Relaxed structures: ZrTiN

One point defect at a time was put into ZrTiN: N vacancy; Ti vacancy; Zr vacancy. The perfect cell has 24 atoms. Its lattice was held, and the atoms relaxed.

A neutral N vacancy in ZrTiN (Pmn21), 24-atom cell, relaxed in LDA (VASP):
23
Lattice="0 5.1249 5.1021 0 -5.1249 5.1021 6.2487 0 5.1021" pbc="T T T"
Zr 0.007 -2.828 3.633
Ti 1.562 -0.253 4.052
N 0.023 -1.14 5.075
N 3.102 -1.14 5.075
Zr 1.562 -2.322 6.202
Zr 4.678 -2.302 6.181
Zr 1.562 2.851 6.176
Ti 6.159 0.237 6.569
Ti 0.003 0.256 6.608
Ti 3.122 0.256 6.608
N 1.562 1.141 7.622
N 4.653 1.148 7.632
Zr 3.17 -2.811 8.748
Zr 3.117 2.297 8.735
Zr 6.203 2.314 8.748
Ti 4.71 -0.258 9.15
Ti 4.663 4.867 9.15
Ti 1.562 -0.266 9.164
N 3.129 -1.137 10.168
N 6.244 3.988 10.168
Zr 4.695 -2.302 11.283
Ti 3.214 0.237 11.671
N 4.72 1.148 12.735

A neutral Ti vacancy in ZrTiN (Pmn21), 24-atom cell, relaxed in LDA (VASP):
23
Lattice="0 5.1249 5.1021 0 -5.1249 5.1021 6.2487 0 5.1021" pbc="T T T"
N 1.562 1.163 2.504
Zr 0.051 -2.901 3.639
Ti 1.562 -0.274 4.005
N 0.015 -1.168 5.054
N 3.109 -1.168 5.054
Zr 1.562 2.965 6.124
Zr 1.562 -2.285 6.187
Zr 4.623 -2.312 6.233
Ti 0.045 0.319 6.54
Ti 3.08 0.319 6.54
Ti 6.21 0.268 6.603
N 1.562 1.177 7.53
N 4.655 1.096 7.666
Zr 3.073 2.224 8.742
Zr 3.148 -2.805 8.767
Zr 6.225 2.32 8.767
Ti 4.749 -0.308 9.176
Ti 4.624 4.817 9.176
N 3.206 -1.12 10.201
N 6.167 4.004 10.201
Zr 4.75 -2.312 11.336
Ti 3.164 0.268 11.705
N 4.718 1.096 12.768

A neutral Zr vacancy in ZrTiN (Pmn21), 24-atom cell, relaxed in LDA (VASP):
23
Lattice="0 5.1249 5.1021 0 -5.1249 5.1021 6.2487 0 5.1021" pbc="T T T"
Ti 0.058 0.268 1.486
N 1.562 1.115 2.531
Zr 0.045 2.316 3.578
Zr 0.004 -2.83 3.675
Ti 1.562 -0.314 4.152
N 3.155 -1.094 5.04
N 0.001 3.955 5.089
Zr 4.694 -2.28 6.156
Zr 1.562 2.786 6.193
Ti 3.143 0.237 6.612
N 4.708 1.169 7.599
N 1.562 1.081 7.658
Zr 3.079 -2.808 8.68
Zr 3.12 2.295 8.777
Ti 4.609 -0.229 9.144
Ti 4.764 4.896 9.144
Ti 1.562 -0.273 9.187
N 6.218 -1.094 10.142
N 3.123 -1.17 10.191
Zr 4.679 -2.28 11.258
Ti 6.23 0.237 11.714
Ti 3.067 0.268 11.691
N 4.665 1.169 12.701
